Relaxed structures: MgSiO3

A uniaxial stress strained MgSiO3 along [010]. Positive strain is tensile. The atoms and the rest of the lattice relaxed, so that the only stress is the imposed one.

MgSiO3 (C2/c), -2% uniaxial strain along [010], relaxed in PBEsol (VASP):
{"group": "C2/c", "cell": {"a": 10.162, "b": 8.554, "c": 5.348, "beta": 112.65}, "sites": [["Mg", "4e", 0, 0.0961, 0.75], ["Mg", "4e", 0, 0.2656, 0.25], ["O", "8f", 0.1172, 0.0943, 0.1639], ["O", "8f", 0.1225, 0.2484, 0.6573], ["O", "8f", 0.1516, 0.4699, 0.382], ["Si", "8f", 0.2098, 0.4086, 0.7045]]}

MgSiO3 (C2/c), -1% uniaxial strain along [010], relaxed in PBEsol (VASP):
{"group": "C2/c", "cell": {"a": 10.125, "b": 8.641, "c": 5.334, "beta": 112.57}, "sites": [["Mg", "4e", 0, 0.0966, 0.75], ["Mg", "4e", 0, 0.2642, 0.25], ["O", "8f", 0.1173, 0.0935, 0.1641], ["O", "8f", 0.1222, 0.2499, 0.6575], ["O", "8f", 0.1512, 0.4695, 0.3807], ["Si", "8f", 0.2091, 0.409, 0.7037]]}

MgSiO3 (C2/c), +1% uniaxial strain along [010], relaxed in PBEsol (VASP):
{"group": "C2/c", "cell": {"a": 10.053, "b": 8.816, "c": 5.308, "beta": 112.39}, "sites": [["Mg", "4e", 0, 0.0976, 0.75], ["Mg", "4e", 0, 0.2615, 0.25], ["O", "8f", 0.1174, 0.0922, 0.1643], ["O", "8f", 0.1216, 0.2525, 0.6576], ["O", "8f", 0.1504, 0.4692, 0.3789], ["Si", "8f", 0.2078, 0.4097, 0.7025]]}

MgSiO3 (C2/c), +2% uniaxial strain along [010], relaxed in PBEsol (VASP):
{"group": "C2/c", "cell": {"a": 10.02, "b": 8.903, "c": 5.296, "beta": 112.3}, "sites": [["Mg", "4e", 0, 0.0981, 0.75], ["Mg", "4e", 0, 0.2602, 0.25], ["O", "8f", 0.1174, 0.0918, 0.1643], ["O", "8f", 0.1214, 0.2538, 0.6575], ["O", "8f", 0.1501, 0.4693, 0.3785], ["Si", "8f", 0.2072, 0.41, 0.7021]]}

MgSiO3 (C2/c), +2% uniaxial strain along [010], other dimensions held, relaxed in PBEsol (VASP):
{"group": "C2/c", "cell": {"a": 10.088, "b": 8.903, "c": 5.321, "beta": 112.47}, "sites": [["Mg", "4e", 0, 0.0992, 0.75], ["Mg", "4e", 0, 0.2598, 0.25], ["O", "8f", 0.1176, 0.0921, 0.1641], ["O", "8f", 0.121, 0.2545, 0.6563], ["O", "8f", 0.1512, 0.4698, 0.3792], ["Si", "8f", 0.2076, 0.4102, 0.7019]]}
